Relaxed structures: HgZn3S2Se2

One point defect at a time was put into HgZn3S2Se2: Hg-on-Se antisite (site 3 of 4); S interstitial. The perfect cell has 48 atoms. Its lattice was held, and the atoms relaxed.

HgZn3S2Se2 (P3m1), relaxed in HSE06:
{"group": "P3m1", "cell": {"a": 4.006, "c": 26.45}, "sites": [["Hg", "1a", 0, 0, 0.0059], ["Hg", "1a", 0, 0, 0.745], ["S", "1a", 0, 0, 0.5912], ["S", "1a", 0, 0, 0.8409], ["S", "1b", "1/3", "2/3", 0.2258], ["S", "1b", "1/3", "2/3", 0.7064], ["Se", "1a", 0, 0, 0.1048], ["Se", "1a", 0, 0, 0.3454], ["Se", "1c", "2/3", "1/3", 0.4705], ["Se", "1c", "2/3", "1/3", 0.9602], ["Zn", "1a", 0, 0, 0.2523], ["Zn", "1a", 0, 0, 0.5027], ["Zn", "1b", "1/3", "2/3", 0.137], ["Zn", "1b", "1/3", "2/3", 0.6178], ["Zn", "1c", "2/3", "1/3", 0.3774], ["Zn", "1c", "2/3", "1/3", 0.8669]]}

HgZn3S2Se2 (P3m1), relaxed in r2SCAN+D3(BJ):
{"group": "P3m1", "cell": {"a": 3.954, "c": 26.31}, "sites": [["Hg", "1a", 0, 0, 0.0074], ["Hg", "1a", 0, 0, 0.7453], ["S", "1a", 0, 0, 0.5902], ["S", "1a", 0, 0, 0.841], ["S", "1b", "1/3", "2/3", 0.2265], ["S", "1b", "1/3", "2/3", 0.7045], ["Se", "1a", 0, 0, 0.1061], ["Se", "1a", 0, 0, 0.3454], ["Se", "1c", "2/3", "1/3", 0.47], ["Se", "1c", "2/3", "1/3", 0.9593], ["Zn", "1a", 0, 0, 0.2529], ["Zn", "1a", 0, 0, 0.5023], ["Zn", "1b", "1/3", "2/3", 0.1383], ["Zn", "1b", "1/3", "2/3", 0.6166], ["Zn", "1c", "2/3", "1/3", 0.3776], ["Zn", "1c", "2/3", "1/3", 0.8667]]}

A neutral Hg-on-Se antisite (site 3 of 4) in HgZn3S2Se2 (P3m1), 48-atom cell, relaxed in HSE06:
48
Lattice="0 -6.9388 0 -6.0092 3.4694 0 0 0 -26.4502" pbc="T T T"
Hg -6.006 -2.18 -25.392
Se -2.148 -3.471 -23.762
Se -3.855 -0.002 -23.762
Hg -6.006 2.921 -23.233
Zn -6.006 -0.852 -22.988
Zn -2.457 -1.483 -22.513
Zn -3.547 1.986 -22.513
S -6.006 -1.268 -20.585
S -2.049 -1.3 -20.273
S -3.954 2.169 -20.273
Zn -6.006 3.387 -19.785
Zn -1.936 -3.625 -19.655
Zn -4.068 -0.156 -19.655
Se -6.006 3.395 -17.319
Se -1.98 -3.564 -17.228
Se -4.023 -0.094 -17.228
Zn -4.012 -2.412 -16.428
Zn -6.006 1.102 -16.416
Zn -1.992 1.057 -16.428
Se -4.008 -2.368 -13.989
Se -6.006 1.12 -13.982
Se -1.995 1.101 -13.989
Zn -2 -3.517 -13.16
Zn -4.004 -0.048 -13.16
Zn -6.006 3.426 -13.128
S -1.999 -3.488 -10.84
S -4.004 -0.018 -10.84
S -6.006 3.452 -10.81
Zn -6.006 -1.16 -10.136
Zn -2.011 -1.177 -10.138
Zn -3.993 2.293 -10.138
S -3.964 -4.619 -7.817
S -6.006 -1.129 -7.816
S -2.039 -1.15 -7.817
Hg -6.006 3.453 -6.902
Hg -1.979 -3.447 -6.764
Hg -4.024 0.022 -6.764
S -6.006 -3.382 -4.393
S -1.984 -3.36 -4.253
S -4.019 0.11 -4.253
Zn -1.957 -5.7 -3.638
Zn -4.046 -2.23 -3.638
Zn -6.006 1.331 -3.49
Se -1.731 -5.894 -1.198
Se -4.273 -2.424 -1.198
Se -6.006 1.692 -1.024
Hg -1.944 -3.377 -0.773
Hg -4.06 0.092 -0.773

A neutral Hg-on-Se antisite (site 3 of 4) in HgZn3S2Se2 (P3m1), 48-atom cell, relaxed in PBEsol:
48
Lattice="0 -6.8488 0 -5.9313 3.4244 0 0 0 -26.2294" pbc="T T T"
Hg -5.928 -2.092 -25.163
Se -2.106 -3.356 -23.629
Se -3.819 0.069 -23.629
Hg -5.928 3.012 -22.959
Zn -5.928 -0.819 -22.804
Zn -3.515 -4.804 -22.374
Zn -2.41 -1.38 -22.374
S -5.928 -1.226 -20.443
S -2.027 -1.267 -20.14
S -3.898 2.157 -20.14
Zn -5.928 3.354 -19.667
Zn -1.912 -3.56 -19.52
Zn -4.014 -0.135 -19.52
Se -5.928 3.359 -17.214
Se -1.954 -3.51 -17.112
Se -3.972 -0.085 -17.112
Zn -3.963 -2.378 -16.311
Zn -1.963 1.047 -16.311
Zn -5.928 1.1 -16.297
Se -3.958 -2.337 -13.892
Se -5.928 1.109 -13.882
Se -1.968 1.087 -13.892
Zn -1.974 -3.472 -13.057
Zn -3.951 -0.047 -13.057
Zn -5.928 3.383 -13.018
S -1.973 -3.445 -10.759
S -3.952 -0.02 -10.759
S -5.928 3.404 -10.722
Zn -1.986 -1.166 -10.059
Zn -5.928 -1.146 -10.058
Zn -3.939 2.259 -10.059
S -3.901 -4.569 -7.757
S -5.928 -1.121 -7.757
S -2.025 -1.144 -7.757
Hg -5.928 3.394 -6.829
Hg -1.946 -3.406 -6.661
Hg -3.979 0.018 -6.661
S -5.928 -3.363 -4.329
S -1.952 -3.338 -4.166
S -3.973 0.087 -4.166
Zn -1.935 -5.651 -3.577
Zn -3.991 -2.227 -3.577
Zn -5.928 1.293 -3.409
Se -4.234 -2.524 -1.16
Se -1.691 0.9 -1.16
Se -5.928 1.663 -0.954
Hg -1.886 -3.431 -0.688
Hg -4.04 -0.007 -0.688

A neutral Hg-on-Se antisite (site 3 of 4) in HgZn3S2Se2 (P3m1), 48-atom cell, relaxed in r2SCAN:
48
Lattice="0 -6.8895 0 -5.9665 3.4447 0 0 0 -26.4388" pbc="T T T"
Hg -5.964 -2.137 -25.359
Se -2.137 -3.403 -23.757
Se -3.824 0.042 -23.757
Hg -5.964 2.946 -23.188
Zn -5.964 -0.839 -22.993
Zn -2.418 -1.42 -22.509
Zn -3.543 2.025 -22.509
S -5.964 -1.237 -20.591
S -2.034 -1.268 -20.274
S -3.927 2.177 -20.274
Zn -5.964 3.387 -19.776
Zn -1.919 -3.579 -19.654
Zn -4.041 -0.134 -19.654
Se -5.964 3.383 -17.322
Se -1.965 -3.528 -17.237
Se -3.996 -0.083 -17.237
Zn -3.982 -2.385 -16.427
Zn -5.964 1.105 -16.415
Zn -1.978 1.06 -16.427
Se -3.98 -2.35 -14.001
Se -5.964 1.114 -13.993
Se -1.981 1.094 -14.001
Zn -1.985 -3.492 -13.164
Zn -3.975 -0.047 -13.164
Zn -5.964 3.402 -13.13
S -1.984 -3.468 -10.858
S -3.976 -0.024 -10.858
S -5.964 3.421 -10.825
Zn -1.998 -1.176 -10.151
Zn -3.963 2.269 -10.151
Zn -5.964 -1.157 -10.149
S -3.923 -4.602 -7.844
S -2.038 -1.158 -7.844
S -5.964 -1.135 -7.843
Hg -5.964 3.4 -6.896
Hg -1.955 -3.434 -6.725
Hg -4.005 0.01 -6.725
S -5.964 -3.374 -4.379
S -1.964 -3.348 -4.218
S -3.997 0.097 -4.218
Zn -1.945 -5.676 -3.618
Zn -4.016 -2.232 -3.618
Zn -5.964 1.316 -3.446
Se -4.251 -2.476 -1.197
Se -1.709 0.969 -1.197
Se -5.964 1.667 -0.979
Hg -1.917 -3.409 -0.725
Hg -4.043 0.035 -0.725

A neutral Hg-on-Se antisite (site 3 of 4) in HgZn3S2Se2 (P3m1), 48-atom cell, relaxed in r2SCAN+D3(BJ):
48
Lattice="0 -6.8491 0 -5.9315 3.4245 0 0 0 -26.3102" pbc="T T T"
Hg -5.929 -2.193 -25.254
Se -2.129 -3.411 -23.686
Se -3.797 0.014 -23.686
Hg -5.929 2.888 -23.078
Zn -5.929 -0.89 -22.928
Zn -2.406 -1.442 -22.426
Zn -3.52 1.982 -22.426
S -5.929 -1.261 -20.529
S -2.026 -1.294 -20.196
S -3.899 2.131 -20.196
Zn -5.929 3.336 -19.713
Zn -1.902 -3.591 -19.579
Zn -4.023 -0.167 -19.579
Se -5.929 3.345 -17.264
Se -1.952 -3.527 -17.17
Se -3.974 -0.102 -17.17
Zn -3.96 -2.392 -16.361
Zn -1.966 1.033 -16.361
Zn -5.929 1.085 -16.348
Se -3.957 -2.343 -13.942
Se -5.929 1.104 -13.934
Se -1.968 1.082 -13.942
Zn -1.974 -3.476 -13.104
Zn -3.952 -0.052 -13.104
Zn -5.929 3.378 -13.065
S -1.973 -3.441 -10.804
S -3.953 -0.016 -10.804
S -5.929 3.407 -10.767
Zn -1.987 -1.161 -10.097
Zn -5.929 -1.141 -10.095
Zn -3.939 2.263 -10.097
S -3.89 -4.556 -7.796
S -5.929 -1.114 -7.796
S -2.035 -1.132 -7.796
Hg -5.929 3.385 -6.847
Hg -1.935 -3.394 -6.665
Hg -3.991 0.031 -6.665
S -5.929 -3.312 -4.34
S -1.947 -3.277 -4.169
S -3.979 0.148 -4.169
Zn -1.935 -5.593 -3.59
Zn -3.99 -2.169 -3.59
Zn -5.929 1.361 -3.381
Se -1.709 -5.85 -1.181
Se -4.217 -2.426 -1.181
Se -5.929 1.705 -0.913
Hg -1.901 -3.357 -0.644
Hg -4.025 0.067 -0.644

A neutral S interstitial in HgZn3S2Se2 (P3m1), 48-atom cell, relaxed in HSE06:
49
Lattice="0 -6.9388 0 -6.0092 3.4694 0 0 0 -26.4502" pbc="T T T"
Hg -3.284 -0.077 -25.692
Se -3.001 -2.928 -25.08
Se -0.283 0.112 -23.602
Se -4.229 0.189 -23.321
S -2.274 -3.273 -22.983
Zn -0.256 -4.606 -22.664
Zn -4.368 -4.391 -22.518
Zn -2.147 -0.912 -22.439
S -0.211 -4.506 -20.297
S -4.24 2.435 -20.195
S -2.205 -1.016 -20.139
Zn -2.206 -3.362 -19.582
Zn -4.24 0.12 -19.578
Zn -0.203 -6.789 -19.548
Se -2.141 -3.406 -17.143
Se -4.157 0.067 -17.139
Se -0.138 0.08 -17.116
Zn -4.134 -2.245 -16.337
Zn -0.139 -2.246 -16.343
Zn -2.149 1.22 -16.341
Se -4.066 -2.302 -13.902
Se -0.06 -2.307 -13.907
Se -2.071 1.162 -13.905
Zn -2.059 -3.466 -13.115
Zn -4.065 0.005 -13.096
Zn -0.059 0.004 -13.118
S -1.994 -3.516 -10.798
S -3.999 -0.041 -10.774
S -6.005 3.425 -10.798
Zn -6.005 -1.211 -10.146
Zn -1.98 -1.214 -10.145
Zn -3.993 2.278 -10.146
S -3.925 -4.658 -7.822
S -5.933 -1.274 -7.825
S -1.912 -1.292 -7.822
Hg -3.921 -0.047 -6.983
Hg -1.894 -3.584 -6.794
Hg -5.968 3.37 -6.818
S -3.801 -0.227 -4.474
S -1.767 -3.743 -4.289
S -5.843 3.225 -4.307
Zn -3.801 -2.553 -3.816
Zn -5.735 0.899 -3.658
Zn -1.877 0.86 -3.639
Se -3.577 -2.018 -1.486
Se -5.22 0.894 -1.23
Se -1.773 0.926 -1.103
Hg -5.443 -3.571 -0.752
Hg -1.476 -3.467 -0.673

A neutral S interstitial in HgZn3S2Se2 (P3m1), 48-atom cell, relaxed in PBEsol:
49
Lattice="0 -6.8488 0 -5.9313 3.4244 0 0 0 -26.2294" pbc="T T T"
Hg -3.143 -0.015 -25.397
Se -2.98 -2.833 -24.969
Se -0.313 0.126 -23.446
Se -4.215 0.215 -23.081
S -2.287 -3.209 -22.815
Zn -0.311 -4.525 -22.489
Zn -4.339 -4.294 -22.327
Zn -2.147 -0.891 -22.248
S -0.229 -4.44 -20.143
S -2.188 -0.993 -19.97
S -4.204 2.424 -20.028
Zn -0.218 -6.684 -19.384
Zn -2.192 -3.307 -19.43
Zn -4.204 0.131 -19.435
Se -2.127 -3.36 -17.012
Se -4.119 0.069 -17.015
Se -0.151 0.084 -16.977
Zn -4.092 -2.21 -16.204
Zn -0.151 -2.215 -16.21
Zn -2.141 1.206 -16.208
Se -4.026 -2.278 -13.793
Se -0.072 -2.285 -13.798
Se -2.06 1.139 -13.797
Zn -2.046 -3.428 -13.004
Zn -4.026 -0.002 -12.979
Zn -0.073 -0.003 -13.008
S -1.98 -3.484 -10.712
S -3.959 -0.054 -10.683
S -0.009 -0.058 -10.713
Zn -0.01 -4.634 -10.066
Zn -1.967 -1.213 -10.065
Zn -3.955 2.235 -10.069
S -3.886 -4.591 -7.769
S -5.862 -1.276 -7.77
S -1.903 -1.295 -7.767
Hg -3.883 -0.036 -6.907
Hg -1.872 -3.551 -6.703
Hg -5.915 3.314 -6.73
S -3.736 -0.306 -4.425
S -1.717 -3.774 -4.225
S -5.76 3.101 -4.247
Zn -3.744 -2.63 -3.783
Zn -5.632 0.823 -3.599
Zn -1.837 0.77 -3.581
Se -3.463 -1.869 -1.538
Se -5.01 0.916 -1.201
Se -1.668 0.943 -1.076
Hg -1.393 -3.342 -0.766
Hg -5.253 -3.473 -0.614

A neutral S interstitial in HgZn3S2Se2 (P3m1), 48-atom cell, relaxed in r2SCAN:
49
Lattice="0 -6.8895 0 -5.9665 3.4447 0 0 0 -26.4388" pbc="T T T"
Hg -3.182 -0.035 -25.631
Se -2.979 -2.913 -25.091
Se -0.319 0.113 -23.581
Se -4.239 0.192 -23.29
S -2.296 -3.249 -22.959
Zn -0.298 -4.57 -22.636
Zn -4.372 -4.356 -22.488
Zn -2.171 -0.903 -22.408
S -0.235 -4.473 -20.281
S -4.238 2.422 -20.177
S -2.214 -1.006 -20.121
Zn -2.216 -3.336 -19.564
Zn -4.236 0.122 -19.56
Zn -0.228 -6.737 -19.526
Se -2.149 -3.378 -17.138
Se -4.152 0.071 -17.134
Se -0.16 0.084 -17.108
Zn -4.126 -2.223 -16.327
Zn -0.161 -2.226 -16.333
Zn -2.159 1.215 -16.331
Se -4.055 -2.279 -13.906
Se -0.078 -2.285 -13.911
Se -2.076 1.159 -13.91
Zn -2.063 -3.436 -13.115
Zn -4.055 0.011 -13.092
Zn -0.077 0.01 -13.119
S -1.992 -3.486 -10.814
S -3.982 -0.036 -10.785
S -0.008 -0.04 -10.815
Zn -0.009 -4.644 -10.159
Zn -1.976 -1.202 -10.158
Zn -3.977 2.268 -10.16
S -3.907 -4.592 -7.853
S -5.896 -1.261 -7.855
S -1.904 -1.278 -7.852
Hg -3.905 -0.009 -6.987
Hg -1.882 -3.544 -6.768
Hg -5.951 3.364 -6.784
S -3.723 -0.278 -4.485
S -1.698 -3.775 -4.277
S -5.758 3.146 -4.291
Zn -3.725 -2.6 -3.82
Zn -5.639 0.839 -3.654
Zn -1.82 0.799 -3.625
Se -3.475 -1.976 -1.535
Se -5.086 0.883 -1.245
Se -1.695 0.922 -1.099
Hg -5.318 -3.536 -0.708
Hg -1.392 -3.408 -0.665

A neutral S interstitial in HgZn3S2Se2 (P3m1), 48-atom cell, relaxed in r2SCAN+D3(BJ):
49
Lattice="0 -6.8491 0 -5.9315 3.4245 0 0 0 -26.3102" pbc="T T T"
Hg -3.175 0.013 -25.512
Se -2.957 -2.894 -24.986
Se -0.325 0.09 -23.506
Se -4.23 0.175 -23.183
S -2.292 -3.253 -22.852
Zn -0.312 -4.566 -22.549
Zn -4.361 2.504 -22.389
Zn -2.165 -0.918 -22.317
S -0.238 -4.46 -20.201
S -4.22 2.399 -20.088
S -2.204 -1.008 -20.036
Zn -2.206 -3.326 -19.485
Zn -4.217 0.111 -19.48
Zn -0.232 -6.704 -19.437
Se -2.138 -3.363 -17.068
Se -4.13 0.066 -17.063
Se -0.162 0.081 -17.031
Zn -4.103 -2.213 -16.254
Zn -0.163 -2.217 -16.26
Zn -2.151 1.206 -16.257
Se -4.032 -2.263 -13.843
Se -0.078 -2.27 -13.848
Se -2.066 1.155 -13.847
Zn -2.052 -3.413 -13.052
Zn -0.079 0.013 -13.056
Zn -4.033 0.014 -13.026
S -1.982 -3.46 -10.76
S -0.011 -0.034 -10.761
S -3.961 -0.029 -10.728
Zn -0.012 -4.611 -10.107
Zn -1.968 -1.189 -10.107
Zn -3.957 2.261 -10.109
S -3.889 -4.539 -7.81
S -1.896 -1.256 -7.809
S -5.865 -1.236 -7.812
Hg -3.885 0.02 -6.94
Hg -1.875 -3.5 -6.713
Hg -5.925 3.372 -6.731
S -3.698 -0.305 -4.456
S -5.724 3.102 -4.256
S -1.682 -3.781 -4.24
Zn -3.706 -2.62 -3.791
Zn -5.601 0.812 -3.63
Zn -1.806 0.765 -3.586
Se -3.431 -1.939 -1.533
Se -5.022 0.916 -1.233
Se -1.648 0.924 -1.08
Hg -1.355 -3.37 -0.679
Hg -5.248 -3.482 -0.593
